Orthorhombic AlMnSb2O8 from first principles

This crystal was derived from CrMnSb2O8 (Cmmm) by replacing Cr by Al.

VASP relaxed the cell in r2SCAN, with PBE PAW potentials (O, Al, Mn_pv, Sb), a 520 eV cutoff, Gaussian smearing of 0.1 eV. That geometry also served for the hybrid HSE06 (VASP). A copy was also relaxed with PBEsol (VASP) and the machine-learned potential PET-OMat-S.

Computing times, on virtual CPUs of a shared Intel Xeon server
Method | k-points | One run
r2SCAN (VASP) | 8×8×6 | not given
r2SCAN (GPAW) | 8×8×6 | 10 min on 8 CPUs
PBEsol (VASP) | 8×8×6 | not given
HSE06 (VASP) | 4×4×3 | not given
PET-OMat-S | n/a | under 1 s on 1 CPU
PBEsol+DMFT (w2dynamics) | 8×8×6 | not given
One run is the wall time to compute the 12-atom cell from scratch, at fixed geometry with those k-points, plus any analysis of its bands, orbitals and charges, which differs between methods. DMFT's k-points and times are for primitive cells, which can have fewer atoms, and one run covers its bands and all the iterations of its loop.

Spin-orbit coupling is left out of the properties listed below, though the crystal holds Sb. The formation energy's elemental references include antiferromagnetic fcc Mn. The density of states is a broadened average over interpolated bands, and can be 20% or more from the value at the Fermi level itself. The spins were started parallel, and another order may lie lower.

Property | Method and value
Band gap (eV) | r2SCAN gives 0.27, HSE06 gives 2.23, PBEsol gives 0.00
Formation energy (eV/atom) | r2SCAN gives −2.100, PBEsol gives −1.891
Spin moment per atom (μB) | r2SCAN gives 0.33, HSE06 gives 0.33, PBEsol gives 0.33
Volume per atom (Å³) | r2SCAN gives 10.74, PBEsol gives 10.70, PET-OMat-S gives 11.19
Bulk modulus (GPa) | PET-OMat-S gives 160
Density of states within 0.4 eV of E_F (states/eV per atom) | PBEsol gives 0.19

The r2SCAN gap is so narrow that the bands may be crossed or inverted. Dynamical mean-field theory (PBEsol+DMFT in w2dynamics; U = 6.8 eV and J = 0.76 eV on Mn d; a static U of 8 eV on O p and 2 eV on Sb p) describes the paramagnet at 600 K. Such results depend on U and J, and a gap is typically 0.6 eV off. The paramagnet is an insulator, whose states are 64% Mn d just below the gap and 65% just above. It has a gap of about 1.7 eV and unscreened d moments of up to 3.9 μB.

At 0 K, PET-OMat-S finds no imaginary vibration in a supercell of 48 atoms.

The crystal is orthorhombic (Cmmm). Its primitive cell in POSCAR format:
AlMnSb2O8
1.0
-3.3746 3.1786 0
3.3746 3.1786 0
0 0 -6.0085
O Al Mn Sb
8 1 1 2
Direct
0.6886 0.3114 0
0.3114 0.6886 0
0.6975 0.3025 0.5
0.3025 0.6975 0.5
0.1892 0.1892 0.2583
0.8108 0.8108 0.7417
0.8108 0.8108 0.2583
0.1892 0.1892 0.7417
0 0 0.5
0 0 0
0.5 0.5 0.2509
0.5 0.5 0.7491